Computed properties of Li2CaNb2O7 (Cmcm)

Li2CaNb2O7 was modelled from Li2SrNb2O7 (Cmcm) by replacing Sr by Ca.

Structure relaxed by PBEsol in the program VASP. Also run on that structure: the hybrid HSE06@PBE (GPAW). Relaxed separately: the machine-learned potential MACE-MPA-0+D3(BJ).

Computing times, on virtual CPUs of a shared server
Method | k-points | One run
PBEsol (VASP) | 4×4×4 | not given
r2SCAN+rVV10 (VASP) | 4×4×4 | not given
HSE06@PBE (GPAW) | 2×2×2 | 5.3 min on 6 CPUs
MACE-MPA-0+D3(BJ) | n/a | 1 s on 1 CPU
One run is the wall time to compute the 24-atom cell from scratch, at fixed geometry with those k-points, plus any analysis of its bands, orbitals and charges, which differs between methods.

A machine-learned potential finds that this structure, once disturbed, distorts and gains at least 11 meV per atom.

data_Li2CaNb2O7
_symmetry_space_group_name_H-M 'Cmcm'
_symmetry_Int_Tables_number 63
_cell_length_a 17.982
_cell_length_b 5.505
_cell_length_c 5.523
_cell_angle_alpha 90
_cell_angle_beta 90
_cell_angle_gamma 90
loop_
_atom_site_label
_atom_site_fract_x
_atom_site_fract_y
_atom_site_fract_z
Li1 0.2642 0 0
O1 0.3799 0 0
O2 0.0837 0 0
O3 0.2149 0.1969 0.25
O4 0 0.3336 0.25
Ca1 0 0.2491 0.75
Nb1 0.1126 0.2459 0.25

Li has 5 O at 1.97 to 2.20 Å; Ca has 5 O at 2.30 to 2.46 Å; Nb has 6 O at 1.86 to 2.08 Å.

At 0 K, MACE-MPA-0+D3(BJ) finds it unstable, with imaginary vibration at the zone centre (down to 119i cm⁻¹).

Property | PBEsol | HSE06@PBE | MACE-MPA-0+D3(BJ)
Band gap (eV) | 2.00 | 3.94 | n/a
Formation energy (eV/atom) | −2.789 | n/a | −2.807
Volume per atom (Å³) | 11.39 | n/a | 11.74
Harmonic-mean electron mass (m_e) | 0.512 | n/a | n/a

In PBEsol the gap is direct; the valence edge is mainly O p; the conduction edge is mainly Nb d.